Crystal record: Pt2NiPdO8 (P-1)

This crystal was modelled from PtNiS4 (C2/m) by replacing 50% of the Ni by Pd in an ordered pattern, then replacing S by O.

The geometry is from r2SCAN+rVV10 (500 eV cutoff) under symmetry constraints. Single-point runs followed with the hybrid HSE06. Values from rVV10 follow a separate relaxation.

Computing times, on virtual CPUs of a shared AMD EPYC server
Method | k-points | One run
r2SCAN+rVV10 | 6×6×5 | 1.7 min on 1 CPU
rVV10 | 6×6×5 | 75 s on 1 CPU
r2SCAN | 6×6×5 | 50 s on 1 CPU
HSE12 | 3×3×3 | 58 s on 1 CPU
HSE06 | 6×6×5 | 78 s on 4 CPUs
PBEsol+DMFT (w2dynamics) | 8×8×6 | not given
One run is the wall time to compute the 12-atom cell from scratch, at fixed geometry with those k-points, plus any analysis of its bands, orbitals and charges, which differs between methods. DMFT's k-points and times are for primitive cells, which can have fewer atoms, and one run covers its bands and all the iterations of its loop.

The properties listed below are for a state with no moment on Ni. Spin-orbit coupling is left out of the properties listed below, though the crystal holds Pt.

{"space_group": "P-1 (No. 2)", "abc_angstrom": [5.12, 5.133, 6.053], "angles": [72.92, 72.88, 61.21], "sites": [["O", "2i", 0.2149, 0.5522, 0.0576], ["O", "2i", 0.203, 0.5703, 0.5569], ["O", "2i", 0.2721, 0.9538, 0.2058], ["O", "2i", 0.7296, 0.0442, 0.3185], ["Pd", "1a", 0, 0, 0], ["Ni", "1b", 0, 0, 0.5], ["Pt", "2i", 0.4998, 0.4991, 0.2537]]}

Ni has 6 O at 1.90 to 1.91 Å; Pd has 6 O at 1.98 to 2.02 Å; Pt has 6 O at 2.01 to 2.02 Å.

Property | r2SCAN+rVV10 | HSE06 | rVV10
Band gap (eV) | 0.76 | 1.80 | 0.47
Formation energy (eV/atom) | −0.633 | n/a | −0.634
Volume per atom (Å³) | 10.92 | n/a | 11.44
Bulk modulus (GPa) | n/a | n/a | 82
Harmonic-mean hole mass (m_e) | 1.83 | 1.43 | n/a
Shear modulus (GPa) | n/a | n/a | 49

In r2SCAN+rVV10 the gap is nearly direct; the valence edge is mainly O p and Pt d; the conduction edge is mainly Ni d and O p. Dynamical mean-field theory (PBEsol+DMFT in w2dynamics; U = 8.9 eV and J = 0.93 eV on Ni d; U = 5.2 eV and J = 0.7 eV on Pd d; a static U of 8 eV on O p) describes the paramagnet at 600 K. Such results depend on U and J, and some true Mott insulators stay metals. The paramagnet is a semimetal, or has a gap too narrow to survive at this temperature. It has no large unscreened d moment.

At 0 K, rVV10 finds no imaginary vibration at the zone centre.